Relaxed structures: CoCuBC

In CoCuBC, one Co atom in 8 was replaced by Al, Ru or Au. All runs used one cell of 32 atoms, in which the atoms and the lattice relaxed.

Al substituting for Co in CoCuBC (Amm2), 1 in 8, spin-polarized, relaxed in PBEsol (VASP):
{"group": "Cmm2", "cell": {"a": 6.577, "b": 10.828, "c": 7.359}, "sites": [["Al", "2a", 0, 0, 0.8397], ["B", "2a", 0, 0, 0.5365], ["B", "2b", 0, 0.5, 0.5468], ["B", "4c", 0.25, 0.25, 0.0499], ["B", "4d", 0.2444, 0.5, 0.0524], ["B", "4e", 0, 0.2479, 0.5465], ["C", "4e", 0, 0.1256, 0.4331], ["C", "4e", 0, 0.3746, 0.4365], ["C", "8f", 0.2435, 0.1251, 0.9374], ["Co", "2b", 0, 0.5, 0.8583], ["Co", "4c", 0.25, 0.25, 0.3547], ["Co", "4d", 0.2475, 0.5, 0.3477], ["Co", "4e", 0, 0.2414, 0.8581], ["Cu", "4e", 0, 0.1268, 0.1672], ["Cu", "4e", 0, 0.3735, 0.1637], ["Cu", "8f", 0.2391, 0.3728, 0.6623]]}

Ru substituting for Co in CoCuBC (Amm2), 1 in 8, relaxed in PBEsol (VASP):
{"group": "Cmm2", "cell": {"a": 6.633, "b": 10.837, "c": 7.292}, "sites": [["B", "2a", 0, 0, 0.545], ["B", "2b", 0, 0.5, 0.5457], ["B", "4c", 0.25, 0.25, 0.0481], ["B", "4d", 0.2422, 0.5, 0.052], ["B", "4e", 0, 0.2493, 0.5467], ["C", "4e", 0, 0.1248, 0.4346], ["C", "4e", 0, 0.375, 0.4357], ["C", "8f", 0.2386, 0.3748, 0.935], ["Co", "2b", 0, 0.5, 0.8512], ["Co", "4c", 0.25, 0.25, 0.3533], ["Co", "4d", 0.2484, 0.5, 0.3517], ["Co", "4e", 0, 0.2502, 0.855], ["Cu", "4e", 0, 0.1272, 0.1669], ["Cu", "4e", 0, 0.3741, 0.1653], ["Cu", "8f", 0.2447, 0.3724, 0.6609], ["Ru", "2a", 0, 0, 0.8562]]}

Au substituting for Co in CoCuBC (Amm2), 1 in 8, relaxed in PBEsol (VASP):
32
Lattice="-5.3396 3.4876 0 5.43 3.6272 0 0 0 -7.1358" pbc="T T T"
B -1.33 1.759 -6.847
B 1.344 1.896 -6.767
B 1.427 5.25 -6.767
B -1.284 5.317 -6.711
Cu -2.688 3.57 -5.983
Cu 0.119 7.063 -5.983
Cu -0.017 3.578 -5.901
Cu 2.788 3.568 -5.901
Co -1.33 1.759 -4.694
Co 1.339 1.871 -4.63
Co -1.284 5.317 -4.571
Co 1.431 5.274 -4.63
C -0.016 0.478 -4.072
C -2.643 3.041 -4.072
C 2.735 3.228 -3.979
C 0.036 3.917 -3.979
B -3.999 3.503 -3.48
B -1.357 3.539 -3.256
B 4.127 3.606 -3.256
B 1.385 3.573 -3.208
Cu 2.739 1.831 -2.4
Cu -0.069 1.897 -2.39
Cu 2.84 5.248 -2.39
Cu 0.032 5.315 -2.4
Au -3.999 3.503 -1.255
Co 1.385 3.573 -1.089
Co 4.027 3.484 -1.042
Co -1.257 3.661 -1.042
C 2.729 1.965 -0.389
C -0.006 2.235 -0.387
C 2.777 4.91 -0.387
C 0.041 5.181 -0.389
